Crystal record: Mg2HgZnSe4 (P3m1)

Mg2HgZnSe4 was modelled from Mg2HgZnS4 (P3m1; itself made from ZnS by substitution) by replacing S by Se.

Method
Structure relaxed by r2SCAN in our DFT code. Also run on that structure: the hybrid HSE06 (VASP).

Computing times, on virtual CPUs of a shared AMD EPYC server
Method | k-points | One run
r2SCAN (our DFT code) | 7×7×2 | 45 s on 1 CPU
rMGGAC (VASP) | 7×7×2 | not given
HSE06 (VASP) | 4×4×1 | not given
DD-PBE0 (VASP) | 4×4×1 | not given
One run is the wall time to compute the 8-atom cell from scratch, at fixed geometry with those k-points, plus any analysis of its bands, orbitals and charges, which differs between methods. One run of DD-PBE0 (VASP) leaves out the run for its permittivity.

Spin-orbit coupling is left out of the properties listed below, though the crystal holds Hg. For the thermal conductivity, force constants were fitted to randomly displaced supercells, with k-meshes of their own, for the phonons' Boltzmann equation with three-phonon, four-phonon and isotope scattering. The crystal is perfect, ordered and at its 0 K volume, and conduction and scattering by electrons are left out. With r2SCAN or PBEsol, half of about 90 measured crystals came within a fifth and nine in ten within a factor of 2, not counting the softest and most anharmonic, for which no value is given. Heat that tunnels between modes is added, by Wigner's formula. A random alloy can conduct several times less than an ordered one, and tens of times less if its masses differ widely. A learned potential lacks long-range dipole forces, and is typically 10 to 25% from DFT.

Structure
Trigonal, P3m1 (No. 156), with a = 4.191 Å, c = 13.754 Å
Mg 1c (2/3, 1/3, 0.2451), 1b (1/3, 2/3, 0.4942)
Se 1a (0, 0, 0.9518), 1c (2/3, 1/3, 0.4319), 1b (1/3, 2/3, 0.6811), 1b (1/3, 2/3, 0.1829)
Zn 1b (1/3, 2/3, 0.0040)
Hg 1a (0, 0, 0.7589)

Properties
Method | Band gap (eV) | Formation energy (eV/atom) | Volume per atom (Å³) | Mean lattice thermal conductivity at 300 K (W/(m K))
r2SCAN | 1.07 | −0.989 | 26.15 | 2.56
HSE06 | 1.54 | n/a | n/a | n/a

In r2SCAN the gap is direct; the valence edge is mainly Se p. Local-orbital rev-vdW-DF2 in the program CP2K disagrees on the band gap, giving 0.54 eV. PBEsol in our DFT code disagrees on the band gap, giving 0.58 eV.

Stability
At 0 K, r2SCAN finds no imaginary vibration at the zone centre, though PBEsol in our DFT code finds a vibration that is very soft or unstable.